Relaxed structures: BaLaNiRuO6

In BaLaNiRuO6, every Ni atom was replaced by Mn, Fe or Co. Each began in the structure of BaLaNiRuO6, and the atoms and the lattice relaxed within its symmetry.

BaLaNiRuO6 (I-4), spin-polarized, relaxed in r2SCAN (VASP):
{"group": "I-4", "cell": {"a": 5.581, "c": 8.03}, "sites": [["Ba", "2a", 0, 0, 0], ["La", "2b", 0, 0, 0.5], ["Ni", "2d", 0, 0.5, 0.75], ["O", "4f", 0, 0.5, 0.0057], ["O", "8g", 0.2034, 0.2132, 0.2648], ["Ru", "2c", 0, 0.5, 0.25]]}

BaLaNiRuO6 (I-4), spin-polarized, relaxed in PBEsol (VASP) (doubtful):
{"group": "I-4", "cell": {"a": 5.475, "c": 8.057}, "sites": [["Ba", "2a", 0, 0, 0], ["La", "2b", 0, 0, 0.5], ["Ni", "2d", 0, 0.5, 0.75], ["O", "4f", 0, 0.5, 0.0052], ["O", "8g", 0.2003, 0.2051, 0.271], ["Ru", "2c", 0, 0.5, 0.25]]}

BaLaMnRuO6 (I-4), spin-polarized, relaxed in PBEsol (VASP) (doubtful):
{"group": "I-4", "cell": {"a": 5.481, "c": 7.924}, "sites": [["Ba", "2a", 0, 0, 0], ["La", "2b", 0, 0, 0.5], ["Mn", "2d", 0, 0.5, 0.75], ["O", "4f", 0, 0.5, 0.505], ["O", "8g", 0.2043, 0.7853, 0.7319], ["Ru", "2c", 0, 0.5, 0.25]]}

BaLaFeRuO6 (I-4), spin-polarized, relaxed in PBEsol (VASP) (doubtful):
{"group": "I-4", "cell": {"a": 5.504, "c": 8.025}, "sites": [["Ba", "2a", 0, 0, 0], ["Fe", "2d", 0, 0.5, 0.75], ["La", "2b", 0, 0, 0.5], ["O", "4f", 0, 0.5, 0.0017], ["O", "8g", 0.2089, 0.7907, 0.7299], ["Ru", "2c", 0, 0.5, 0.25]]}

BaLaCoRuO6 (I-4), spin-polarized, relaxed in PBEsol (VASP):
{"group": "I-4", "cell": {"a": 5.524, "c": 7.969}, "sites": [["Ba", "2a", 0, 0, 0], ["Co", "2d", 0, 0.5, 0.75], ["La", "2b", 0, 0, 0.5], ["O", "4f", 0, 0.5, 0.0028], ["O", "8g", 0.2095, 0.2118, 0.2648], ["Ru", "2c", 0, 0.5, 0.25]]}
